Relaxed structures: Ba2SrIn

In Ba2SrIn, every Ba atom was replaced by K, Rb or La. Each began in the structure of Ba2SrIn, and the atoms and the lattice relaxed within its symmetry.

Ba2SrIn (P4/mmm), relaxed in PBEsol (our DFT code):
{"group": "P4/mmm", "cell": {"a": 4.221, "c": 10.394}, "sites": [["Ba", "2g", 0, 0, 0.3107], ["In", "1d", 0.5, 0.5, 0.5], ["Sr", "1c", 0.5, 0.5, 0]]}

Ba2SrIn (P4/mmm), relaxed in r2SCAN+SOC (our DFT code):
{"group": "P4/mmm", "cell": {"a": 4.325, "c": 10.787}, "sites": [["Ba", "2g", 0, 0, 0.316], ["In", "1d", 0.5, 0.5, 0.5], ["Sr", "1c", 0.5, 0.5, 0]]}

Ba2SrIn (P4/mmm), relaxed in mBEEF (VASP):
{"group": "P4/mmm", "cell": {"a": 4.322, "c": 10.891}, "sites": [["Ba", "2g", 0, 0, 0.3172], ["In", "1d", 0.5, 0.5, 0.5], ["Sr", "1c", 0.5, 0.5, 0]]}

Ba2SrIn (P4/mmm), relaxed in HSE06 (our DFT code):
{"group": "P4/mmm", "cell": {"a": 4.331, "c": 10.829}, "sites": [["Ba", "2g", 0, 0, 0.3125], ["In", "1d", 0.5, 0.5, 0.5], ["Sr", "1c", 0.5, 0.5, 0]]}

Ba2SrIn (P4/mmm), relaxed in HISS+SOC (our DFT code):
{"group": "P4/mmm", "cell": {"a": 4.335, "c": 10.84}, "sites": [["Ba", "2g", 0, 0, 0.3131], ["In", "1d", 0.5, 0.5, 0.5], ["Sr", "1c", 0.5, 0.5, 0]]}

Ba2SrIn (P4/mmm), relaxed in rev-vdW-DF2 (CP2K):
{"group": "P4/mmm", "cell": {"a": 4.274, "c": 10.501}, "sites": [["Ba", "2g", 0, 0, 0.308], ["In", "1d", 0.5, 0.5, 0.5], ["Sr", "1c", 0.5, 0.5, 0]]}

K2SrIn (P4/mmm), unstable to distortion according to a learned potential, relaxed in PBEsol (our DFT code):
{"group": "P4/mmm", "cell": {"a": 4.023, "c": 11.764}, "sites": [["In", "1d", 0.5, 0.5, 0.5], ["K", "2g", 0, 0, 0.3031], ["Sr", "1c", 0.5, 0.5, 0]]}

K2SrIn (P4/mmm), unstable to distortion according to a learned potential, relaxed in r2SCAN+SOC (our DFT code):
{"group": "P4/mmm", "cell": {"a": 4.182, "c": 11.645}, "sites": [["In", "1d", 0.5, 0.5, 0.5], ["K", "2g", 0, 0, 0.3089], ["Sr", "1c", 0.5, 0.5, 0]]}

K2SrIn (P4/mmm), unstable to distortion according to a learned potential, relaxed in mBEEF (VASP):
{"group": "P4/mmm", "cell": {"a": 4.241, "c": 11.474}, "sites": [["In", "1d", 0.5, 0.5, 0.5], ["K", "2g", 0, 0, 0.3075], ["Sr", "1c", 0.5, 0.5, 0]]}

K2SrIn (P4/mmm), unstable to distortion according to a learned potential, relaxed in HSE06 (our DFT code):
{"group": "P4/mmm", "cell": {"a": 4.097, "c": 12.222}, "sites": [["In", "1d", 0.5, 0.5, 0.5], ["K", "2g", 0, 0, 0.3047], ["Sr", "1c", 0.5, 0.5, 0]]}

K2SrIn (P4/mmm), unstable to distortion according to a learned potential, relaxed in HISS+SOC (our DFT code):
{"group": "P4/mmm", "cell": {"a": 4.132, "c": 12.199}, "sites": [["In", "1d", 0.5, 0.5, 0.5], ["K", "2g", 0, 0, 0.3068], ["Sr", "1c", 0.5, 0.5, 0]]}

Rb2SrIn (P4/mmm), unstable to distortion according to a learned potential, relaxed in PBEsol (our DFT code):
{"group": "P4/mmm", "cell": {"a": 4.23, "c": 11.74}, "sites": [["In", "1d", 0.5, 0.5, 0.5], ["Rb", "2g", 0, 0, 0.3042], ["Sr", "1c", 0.5, 0.5, 0]]}

Rb2SrIn (P4/mmm), unstable to distortion according to a learned potential, relaxed in r2SCAN+SOC (our DFT code):
{"group": "P4/mmm", "cell": {"a": 4.313, "c": 12.257}, "sites": [["In", "1d", 0.5, 0.5, 0.5], ["Rb", "2g", 0, 0, 0.3084], ["Sr", "1c", 0.5, 0.5, 0]]}

Rb2SrIn (P4/mmm), unstable to distortion according to a learned potential, relaxed in mBEEF (VASP):
{"group": "P4/mmm", "cell": {"a": 4.318, "c": 12.49}, "sites": [["In", "1d", 0.5, 0.5, 0.5], ["Rb", "2g", 0, 0, 0.3064], ["Sr", "1c", 0.5, 0.5, 0]]}

Rb2SrIn (P4/mmm), unstable to distortion according to a learned potential, relaxed in HSE06 (our DFT code):
{"group": "P4/mmm", "cell": {"a": 4.261, "c": 12.712}, "sites": [["In", "1d", 0.5, 0.5, 0.5], ["Rb", "2g", 0, 0, 0.3052], ["Sr", "1c", 0.5, 0.5, 0]]}

Rb2SrIn (P4/mmm), unstable to distortion according to a learned potential, relaxed in HISS+SOC (our DFT code):
{"group": "P4/mmm", "cell": {"a": 4.291, "c": 12.689}, "sites": [["In", "1d", 0.5, 0.5, 0.5], ["Rb", "2g", 0, 0, 0.3074], ["Sr", "1c", 0.5, 0.5, 0]]}

Rb2SrIn (P4/mmm), unstable to distortion according to a learned potential, relaxed in rev-vdW-DF2 (CP2K):
{"group": "P4/mmm", "cell": {"a": 4.308, "c": 11.676}, "sites": [["In", "1d", 0.5, 0.5, 0.5], ["Rb", "2g", 0, 0, 0.3019], ["Sr", "1c", 0.5, 0.5, 0]]}

La2SrIn (P4/mmm), relaxed in PBEsol (our DFT code):
{"group": "P4/mmm", "cell": {"a": 4.187, "c": 7.935}, "sites": [["In", "1d", 0.5, 0.5, 0.5], ["La", "2g", 0, 0, 0.3001], ["Sr", "1c", 0.5, 0.5, 0]]}

La2SrIn (P4/mmm), relaxed in r2SCAN+SOC (our DFT code):
{"group": "P4/mmm", "cell": {"a": 4.315, "c": 7.869}, "sites": [["In", "1d", 0.5, 0.5, 0.5], ["La", "2g", 0, 0, 0.298], ["Sr", "1c", 0.5, 0.5, 0]]}

La2SrIn (P4/mmm), relaxed in mBEEF (VASP) (doubtful: it relaxed to a cell whose proportions differ from the given one's by over 8%):
{"group": "P4/mmm", "cell": {"a": 4.218, "c": 8.84}, "sites": [["In", "1d", 0.5, 0.5, 0.5], ["La", "2g", 0, 0, 0.3308], ["Sr", "1c", 0.5, 0.5, 0]]}

La2SrIn (P4/mmm), relaxed in HSE06 (our DFT code):
{"group": "P4/mmm", "cell": {"a": 4.292, "c": 8.044}, "sites": [["In", "1d", 0.5, 0.5, 0.5], ["La", "2g", 0, 0, 0.301], ["Sr", "1c", 0.5, 0.5, 0]]}

La2SrIn (P4/mmm), relaxed in HISS+SOC (our DFT code):
{"group": "P4/mmm", "cell": {"a": 4.284, "c": 8.204}, "sites": [["In", "1d", 0.5, 0.5, 0.5], ["La", "2g", 0, 0, 0.3043], ["Sr", "1c", 0.5, 0.5, 0]]}

Rb2SrIn (P4/mmm), held on the lattice of Ba2SrIn, relaxed in r2SCAN (our DFT code):
{"group": "P4/mmm", "cell": {"a": 4.326, "c": 10.79}, "sites": [["In", "1d", 0.5, 0.5, 0.5], ["Rb", "2g", 0, 0, 0.303], ["Sr", "1c", 0.5, 0.5, 0]]}

Rb2SrIn (P4/mmm), held on the lattice of Ba2SrIn, relaxed in PBEsol (our DFT code):
{"group": "P4/mmm", "cell": {"a": 4.221, "c": 10.394}, "sites": [["In", "1d", 0.5, 0.5, 0.5], ["Rb", "2g", 0, 0, 0.2992], ["Sr", "1c", 0.5, 0.5, 0]]}

Rb2SrIn (P4/mmm), held on the lattice of Ba2SrIn, relaxed in r2SCAN+SOC (our DFT code):
{"group": "P4/mmm", "cell": {"a": 4.325, "c": 10.786}, "sites": [["In", "1d", 0.5, 0.5, 0.5], ["Rb", "2g", 0, 0, 0.3031], ["Sr", "1c", 0.5, 0.5, 0]]}

Rb2SrIn (P4/mmm), held on the lattice of Ba2SrIn, relaxed in mBEEF (VASP):
{"group": "P4/mmm", "cell": {"a": 4.321, "c": 10.895}, "sites": [["In", "1d", 0.5, 0.5, 0.5], ["Rb", "2g", 0, 0, 0.3021], ["Sr", "1c", 0.5, 0.5, 0]]}

Rb2SrIn (P4/mmm), held on the lattice of Ba2SrIn, relaxed in HSE06 (our DFT code):
{"group": "P4/mmm", "cell": {"a": 4.331, "c": 10.826}, "sites": [["In", "1d", 0.5, 0.5, 0.5], ["Rb", "2g", 0, 0, 0.2998], ["Sr", "1c", 0.5, 0.5, 0]]}

Rb2SrIn (P4/mmm), held on the lattice of Ba2SrIn, relaxed in HISS+SOC (our DFT code):
{"group": "P4/mmm", "cell": {"a": 4.335, "c": 10.838}, "sites": [["In", "1d", 0.5, 0.5, 0.5], ["Rb", "2g", 0, 0, 0.3011], ["Sr", "1c", 0.5, 0.5, 0]]}
